Relaxed structures: Pd2GaSb

Films of Pd2GaSb with (100) faces were cut to different thicknesses. Each has the bulk's composition, and bare surfaces. Indices refer to the conventional cell of the ordered crystal (Pmn21). The in-plane lattice was held at the bulk's, and all atoms relaxed.

The (100) surface of Pd2GaSb (Pmn21), 3.7 Å film, relaxed in PBEsol (VASP):
8
Lattice="5.9906 0 0 0 6.2322 0 0 0 14.8673" pbc="T T F"
Sb 3.46 5.849 6.084
Pd 1.574 1.342 6.752
Ga 0.245 3.357 6.947
Pd 4.29 1.916 7.033
Pd 1.7 5.032 7.834
Ga 5.746 0.241 7.92
Pd 4.417 4.458 8.116
Sb 2.531 2.733 8.784

The (100) surface of Pd2GaSb (Pmn21), 5.6 Å film, relaxed in PBEsol (VASP):
12
Lattice="5.9906 0 0 0 6.2322 0 0 0 16.7347" pbc="T T F"
Sb 3.372 5.768 6.396
Pd 1.33 1.187 6.613
Pd 4.499 1.91 6.693
Ga 0.378 3.531 6.713
Ga 5.65 0.495 8.367
Sb 2.645 2.586 8.367
Pd 4.588 4.413 8.367
Pd 1.549 5.107 8.367
Pd 4.499 1.91 10.041
Ga 0.378 3.531 10.022
Pd 1.33 1.187 10.121
Sb 3.372 5.768 10.339

The (100) surface of Pd2GaSb (Pmn21), 7.5 Å film, relaxed in PBEsol (VASP):
16
Lattice="5.9906 0 0 0 6.2322 0 0 0 18.602" pbc="T T F"
Sb 3.388 5.717 6.27
Pd 1.388 1.184 6.662
Pd 4.472 1.859 6.698
Ga 0.366 3.465 6.773
Pd 4.616 4.415 8.304
Pd 1.523 5.095 8.28
Ga 5.666 0.575 8.422
Sb 2.676 2.62 8.38
Ga 0.325 3.691 10.18
Sb 3.315 5.736 10.222
Pd 1.374 1.298 10.298
Pd 4.467 1.979 10.322
Ga 5.625 0.349 11.829
Pd 4.603 4.3 11.94
Pd 1.519 4.975 11.904
Sb 2.603 2.601 12.332
